Relaxed structures: In3P2Sb

One point defect at a time was put into In3P2Sb: P-on-Sb antisite (site 1 of 2); P interstitial. The perfect cell has 48 atoms. Its lattice was held, and the atoms relaxed.

In3P2Sb (P3m1), relaxed in r2SCAN+D4:
{"group": "P3m1", "cell": {"a": 4.299, "c": 21.325}, "sites": [["In", "1a", 0, 0, 0.1809], ["In", "1a", 0, 0, 0.4951], ["In", "1a", 0, 0, 0.838], ["In", "1c", "2/3", "1/3", 0.3378], ["In", "1c", "2/3", "1/3", 0.6514], ["In", "1c", "2/3", "1/3", 0.9941], ["P", "1a", 0, 0, 0.3747], ["P", "1c", "2/3", "1/3", 0.2174], ["P", "1c", "2/3", "1/3", 0.532], ["P", "1c", "2/3", "1/3", 0.8746], ["Sb", "1a", 0, 0, 0.0484], ["Sb", "1a", 0, 0, 0.7057]]}

A neutral P-on-Sb antisite (site 1 of 2) in In3P2Sb (P3m1), 48-atom cell, relaxed in r2SCAN:
{"group": "P3m1", "cell": {"a": 8.63, "c": 21.394}, "sites": [["In", "1b", "1/3", "2/3", 0.1732], ["In", "1b", "1/3", "2/3", 0.5048], ["In", "1b", "1/3", "2/3", 0.8182], ["In", "1c", "2/3", "1/3", 0.0056], ["In", "1c", "2/3", "1/3", 0.3478], ["In", "1c", "2/3", "1/3", 0.661], ["In", "3d", 0.1662, 0.3323, 0.6614], ["In", "3d", 0.1686, 0.3373, 0.009], ["In", "3d", 0.1758, 0.3515, 0.3441], ["In", "3d", 0.3321, 0.1661, 0.5022], ["In", "3d", 0.3331, 0.1666, 0.82], ["In", "3d", 0.3347, 0.1674, 0.163], ["P", "1b", "1/3", "2/3", 0.297], ["P", "1b", "1/3", "2/3", 0.6251], ["P", "1c", "2/3", "1/3", 0.125], ["P", "1c", "2/3", "1/3", 0.4671], ["P", "1c", "2/3", "1/3", 0.7824], ["P", "3d", 0.1663, 0.3326, 0.7823], ["P", "3d", 0.1682, 0.3365, 0.4647], ["P", "3d", 0.1687, 0.3374, 0.129], ["P", "3d", 0.3329, 0.1664, 0.6233], ["Sb", "1b", "1/3", "2/3", 0.9515], ["Sb", "3d", 0.3302, 0.1651, 0.9534], ["Sb", "3d", 0.3326, 0.1663, 0.2948]]}

A neutral P-on-Sb antisite (site 1 of 2) in In3P2Sb (P3m1), 48-atom cell, relaxed in PBEsol:
{"group": "P3m1", "cell": {"a": 8.588, "c": 21.253}, "sites": [["In", "1b", "1/3", "2/3", 0.1737], ["In", "1b", "1/3", "2/3", 0.5053], ["In", "1b", "1/3", "2/3", 0.8163], ["In", "1c", "2/3", "1/3", 0.0057], ["In", "1c", "2/3", "1/3", 0.3484], ["In", "1c", "2/3", "1/3", 0.6601], ["In", "3d", 0.1661, 0.3321, 0.6605], ["In", "3d", 0.169, 0.338, 0.0094], ["In", "3d", 0.176, 0.3519, 0.3449], ["In", "3d", 0.332, 0.166, 0.5024], ["In", "3d", 0.3332, 0.1666, 0.8186], ["In", "3d", 0.3348, 0.1674, 0.1632], ["P", "1b", "1/3", "2/3", 0.2973], ["P", "1b", "1/3", "2/3", 0.6258], ["P", "1c", "2/3", "1/3", 0.1252], ["P", "1c", "2/3", "1/3", 0.4678], ["P", "1c", "2/3", "1/3", 0.7821], ["P", "3d", 0.1662, 0.3324, 0.7819], ["P", "3d", 0.1683, 0.3365, 0.4654], ["P", "3d", 0.1688, 0.3376, 0.1294], ["P", "3d", 0.3329, 0.1664, 0.6237], ["Sb", "1b", "1/3", "2/3", 0.9504], ["Sb", "3d", 0.3297, 0.1648, 0.9527], ["Sb", "3d", 0.3323, 0.1662, 0.2951]]}

A neutral P-on-Sb antisite (site 1 of 2) in In3P2Sb (P3m1), 48-atom cell, relaxed in r2SCAN+D4:
{"group": "P3m1", "cell": {"a": 8.599, "c": 21.325}, "sites": [["In", "1a", 0, 0, 0.1733], ["In", "1a", 0, 0, 0.5048], ["In", "1a", 0, 0, 0.8181], ["In", "1b", "1/3", "2/3", 0.0055], ["In", "1b", "1/3", "2/3", 0.3479], ["In", "1b", "1/3", "2/3", 0.661], ["In", "3d", 0.0014, 0.5007, 0.163], ["In", "3d", 0.3151, 0.1576, 0.3442], ["In", "3d", 0.3292, 0.1646, 0.0091], ["In", "3d", 0.3344, 0.1672, 0.6614], ["In", "3d", 0.5001, 0.0002, 0.8199], ["In", "3d", 0.5007, 0.0013, 0.5022], ["P", "1a", 0, 0, 0.2969], ["P", "1a", 0, 0, 0.6252], ["P", "1b", "1/3", "2/3", 0.125], ["P", "1b", "1/3", "2/3", 0.4672], ["P", "1b", "1/3", "2/3", 0.7824], ["P", "3d", 0.3291, 0.1646, 0.129], ["P", "3d", 0.3302, 0.1651, 0.4647], ["P", "3d", 0.3341, 0.167, 0.7823], ["P", "3d", 0.5002, 0.0005, 0.6233], ["Sb", "1a", 0, 0, 0.9512], ["Sb", "3d", 0.5004, 0.0007, 0.2947], ["Sb", "3d", 0.5016, 0.0033, 0.9533]]}

A neutral P interstitial in In3P2Sb (P3m1), 48-atom cell, spin-polarized, relaxed in r2SCAN:
{"group": "P3m1", "cell": {"a": 8.63, "c": 21.394}, "sites": [["In", "1b", "1/3", "2/3", 0.1652], ["In", "1b", "1/3", "2/3", 0.5039], ["In", "1b", "1/3", "2/3", 0.8132], ["In", "1c", "2/3", "1/3", 0.0154], ["In", "1c", "2/3", "1/3", 0.3483], ["In", "1c", "2/3", "1/3", 0.6586], ["In", "3d", 0.1668, 0.3337, 0.3499], ["In", "3d", 0.1671, 0.3343, 0.6589], ["In", "3d", 0.1714, 0.3427, 0.0082], ["In", "3d", 0.3306, 0.1653, 0.1653], ["In", "3d", 0.3333, 0.1666, 0.8131], ["In", "3d", 0.3337, 0.1669, 0.5041], ["P", "1a", 0, 0, 0.9008], ["P", "1b", "1/3", "2/3", 0.6235], ["P", "1c", "2/3", "1/3", 0.1342], ["P", "1c", "2/3", "1/3", 0.4676], ["P", "1c", "2/3", "1/3", 0.7785], ["P", "3d", 0.1667, 0.3334, 0.4686], ["P", "3d", 0.1671, 0.3341, 0.1275], ["P", "3d", 0.1678, 0.3356, 0.7795], ["P", "3d", 0.3331, 0.1666, 0.624], ["Sb", "1b", "1/3", "2/3", 0.2966], ["Sb", "1b", "1/3", "2/3", 0.9476], ["Sb", "3d", 0.3299, 0.1649, 0.9479], ["Sb", "3d", 0.3315, 0.1657, 0.2965]]}

A neutral P interstitial in In3P2Sb (P3m1), 48-atom cell, spin-polarized, relaxed in PBEsol:
{"group": "P3m1", "cell": {"a": 8.588, "c": 21.253}, "sites": [["In", "1b", "1/3", "2/3", 0.1646], ["In", "1b", "1/3", "2/3", 0.5042], ["In", "1b", "1/3", "2/3", 0.8127], ["In", "1c", "2/3", "1/3", 0.0168], ["In", "1c", "2/3", "1/3", 0.3482], ["In", "1c", "2/3", "1/3", 0.6585], ["In", "3d", 0.167, 0.334, 0.659], ["In", "3d", 0.167, 0.334, 0.3502], ["In", "3d", 0.1709, 0.3419, 0.0075], ["In", "3d", 0.3296, 0.1648, 0.1652], ["In", "3d", 0.3334, 0.1667, 0.813], ["In", "3d", 0.3338, 0.1669, 0.5041], ["P", "1a", 0, 0, 0.8995], ["P", "1b", "1/3", "2/3", 0.6241], ["P", "1c", "2/3", "1/3", 0.1356], ["P", "1c", "2/3", "1/3", 0.4678], ["P", "1c", "2/3", "1/3", 0.7786], ["P", "3d", 0.1668, 0.3336, 0.4691], ["P", "3d", 0.167, 0.3339, 0.1271], ["P", "3d", 0.1675, 0.335, 0.7799], ["P", "3d", 0.3331, 0.1666, 0.6243], ["Sb", "1b", "1/3", "2/3", 0.2963], ["Sb", "1b", "1/3", "2/3", 0.9469], ["Sb", "3d", 0.331, 0.1655, 0.2965], ["Sb", "3d", 0.3325, 0.1663, 0.9476]]}

A neutral P interstitial in In3P2Sb (P3m1), 48-atom cell, spin-polarized, relaxed in r2SCAN+D4:
{"group": "P3m1", "cell": {"a": 8.599, "c": 21.325}, "sites": [["In", "1b", "1/3", "2/3", 0.165], ["In", "1b", "1/3", "2/3", 0.504], ["In", "1b", "1/3", "2/3", 0.8132], ["In", "1c", "2/3", "1/3", 0.016], ["In", "1c", "2/3", "1/3", 0.3483], ["In", "1c", "2/3", "1/3", 0.6586], ["In", "3d", 0.1669, 0.3337, 0.35], ["In", "3d", 0.1671, 0.3342, 0.6589], ["In", "3d", 0.1712, 0.3424, 0.008], ["In", "3d", 0.3302, 0.1651, 0.1653], ["In", "3d", 0.3333, 0.1667, 0.8131], ["In", "3d", 0.3337, 0.1669, 0.5042], ["P", "1a", 0, 0, 0.9005], ["P", "1b", "1/3", "2/3", 0.6236], ["P", "1c", "2/3", "1/3", 0.1347], ["P", "1c", "2/3", "1/3", 0.4677], ["P", "1c", "2/3", "1/3", 0.7786], ["P", "3d", 0.1667, 0.3334, 0.4687], ["P", "3d", 0.1671, 0.3341, 0.1273], ["P", "3d", 0.1678, 0.3356, 0.7795], ["P", "3d", 0.3331, 0.1666, 0.6241], ["Sb", "1b", "1/3", "2/3", 0.2964], ["Sb", "1b", "1/3", "2/3", 0.9473], ["Sb", "3d", 0.3314, 0.1657, 0.2964], ["Sb", "3d", 0.3314, 0.1657, 0.9479]]}
